Relaxed structures: Al6Se7

In Al6Se7, every Se atom was replaced by S or Te. Each began in the structure of Al6Se7, and the atoms and the lattice relaxed within its symmetry.

Al6S7 (P21/m), relaxed in PBE (VASP):
{"group": "P2_1/m", "cell": {"a": 8.447, "b": 3.601, "c": 16.197, "beta": 100.68}, "sites": [["Al", "2e", 0.0176, 0.75, 0.604], ["Al", "2e", 0.0666, 0.75, 0.1221], ["Al", "2e", 0.1899, 0.25, 0.8123], ["Al", "2e", 0.3287, 0.75, 0.4692], ["Al", "2e", 0.3544, 0.25, 0.0466], ["Al", "2e", 0.4524, 0.75, 0.2752], ["S", "2e", 0.1238, 0.75, 0.3497], ["S", "2e", 0.1659, 0.25, 0.5309], ["S", "2e", 0.1687, 0.75, 0.9973], ["S", "2e", 0.2314, 0.75, 0.7268], ["S", "2e", 0.2423, 0.25, 0.1743], ["S", "2e", 0.4444, 0.25, 0.9102], ["S", "2e", 0.4662, 0.25, 0.4119]]}

Al6S7 (P21/m), held on the lattice of Al6Se7, relaxed in PBE (VASP):
{"group": "P2_1/m", "cell": {"a": 8.88, "b": 3.824, "c": 16.875, "beta": 100.24}, "sites": [["Al", "2e", 0.0196, 0.25, 0.4248], ["Al", "2e", 0.1161, 0.75, 0.1258], ["Al", "2e", 0.1624, 0.25, 0.8423], ["Al", "2e", 0.3636, 0.25, 0.0476], ["Al", "2e", 0.384, 0.75, 0.4447], ["Al", "2e", 0.43, 0.25, 0.7466], ["S", "2e", 0.1491, 0.25, 0.5569], ["S", "2e", 0.1521, 0.75, 0.3698], ["S", "2e", 0.1939, 0.75, 0.0018], ["S", "2e", 0.1958, 0.75, 0.7608], ["S", "2e", 0.2684, 0.25, 0.1718], ["S", "2e", 0.4383, 0.25, 0.9142], ["S", "2e", 0.483, 0.75, 0.5819]]}
